Relaxed structures: Nb

The outermost plane of Nb on both faces of a (111) film of Nb was replaced by Ti or W. The film has 15 atoms in its cell. They relaxed, at the in-plane lattice that an earlier step gave it.

A (111) film of Nb, about 11 Å thick, relaxed in PBEsol:
15
Lattice="5.372 0 0 -2.686 4.6523 0 0 0 21.7727" pbc="T T F"
Nb 1.314 0.758 6.585
Nb 4.058 0.758 6.585
Nb 2.686 3.135 6.585
Nb 0 3.102 8.136
Nb 2.686 1.551 8.722
Nb 0 0 9.213
Nb 2.686 0 10.886
Nb -1.343 2.326 10.886
Nb 1.343 2.326 10.886
Nb 0 0 12.56
Nb 0 3.102 13.051
Nb 2.686 1.551 13.637
Nb 0 1.517 15.188
Nb -1.372 3.894 15.188
Nb 1.372 3.894 15.188

A (111) film of Nb, about 11 Å thick, relaxed in r2SCAN:
15
Lattice="5.372 0 0 -2.686 4.6523 0 0 0 21.7727" pbc="T T F"
Nb 1.316 0.76 6.508
Nb 4.056 0.76 6.508
Nb 2.686 3.133 6.508
Nb 0 3.102 8.086
Nb 2.686 1.551 8.683
Nb 0 0 9.18
Nb 2.686 0 10.886
Nb -1.343 2.326 10.886
Nb 1.343 2.326 10.886
Nb 0 0 12.593
Nb 0 3.102 13.089
Nb 2.686 1.551 13.687
Nb 0 1.52 15.265
Nb -1.37 3.892 15.265
Nb 1.37 3.892 15.265

A (111) film of Nb, about 11 Å thick, with Ti for the outermost Nb, relaxed in PBEsol:
15
Lattice="5.372 0 0 -2.686 4.6523 0 0 0 21.6036" pbc="T T F"
Ti 1.274 0.735 6.638
Ti 4.099 0.735 6.638
Ti 2.686 3.182 6.638
Nb 0 3.102 8.176
Nb 2.686 1.551 8.563
Nb 0 0 9.147
Nb 2.686 0 10.802
Nb -1.343 2.326 10.802
Nb 1.343 2.326 10.802
Nb 0 0 12.456
Nb 0 3.102 13.04
Nb 2.686 1.551 13.428
Ti 0 1.471 14.965
Ti -1.412 3.917 14.965
Ti 1.412 3.917 14.965

A (111) film of Nb, about 11 Å thick, with Ti for the outermost Nb, relaxed in r2SCAN:
15
Lattice="5.372 0 0 -2.686 4.6523 0 0 0 21.6036" pbc="T T F"
Ti 1.269 0.733 6.566
Ti 4.103 0.733 6.566
Ti 2.686 3.187 6.566
Nb 0 3.102 8.131
Nb 2.686 1.551 8.514
Nb 0 0 9.126
Nb 2.686 0 10.802
Nb -1.343 2.326 10.802
Nb 1.343 2.326 10.802
Nb 0 0 12.478
Nb 0 3.102 13.09
Nb 2.686 1.551 13.473
Ti 0 1.465 15.037
Ti -1.417 3.92 15.037
Ti 1.417 3.92 15.037

A (111) film of Nb, about 11 Å thick, with W for the outermost Nb, relaxed in PBEsol:
15
Lattice="5.372 0 0 -2.686 4.6523 0 0 0 21.6036" pbc="T T F"
W 1.304 0.753 6.557
W 4.068 0.753 6.557
W 2.686 3.146 6.557
Nb 0 3.102 7.912
Nb 2.686 1.551 8.631
Nb 0 0 9.091
Nb 2.686 0 10.802
Nb -1.343 2.326 10.802
Nb 1.343 2.326 10.802
Nb 0 0 12.513
Nb 0 3.102 12.972
Nb 2.686 1.551 13.691
W 0 1.506 15.047
W -1.382 3.899 15.047
W 1.382 3.899 15.047

A (111) film of Nb, about 11 Å thick, with W for the outermost Nb, relaxed in r2SCAN:
15
Lattice="5.372 0 0 -2.686 4.6523 0 0 0 21.6036" pbc="T T F"
W 1.307 0.755 6.478
W 4.065 0.755 6.478
W 2.686 3.143 6.478
Nb 0 3.102 7.85
Nb 2.686 1.551 8.592
Nb 0 0 9.041
Nb 2.686 0 10.802
Nb -1.343 2.326 10.802
Nb 1.343 2.326 10.802
Nb 0 0 12.563
Nb 0 3.102 13.012
Nb 2.686 1.551 13.754
W 0 1.51 15.126
W -1.379 3.897 15.126
W 1.379 3.897 15.126
